Relaxed structures: WMoB2

In WMoB2, every W atom was replaced by Cr or Mn. Each began in the structure of WMoB2, and the atoms and the lattice relaxed within its symmetry.

MnMoB2 (I-4m2), held on the lattice of WMoB2, spin-polarized, relaxed in PBEsol (VASP):
{"group": "I-4m2", "cell": {"a": 3.113, "c": 16.894}, "sites": [["B", "4e", 0, 0, 0.145], ["B", "4f", 0, 0.5, 0.5838], ["Mn", "4f", 0, 0.5, 0.0518], ["Mo", "4e", 0, 0, 0.3058]]}
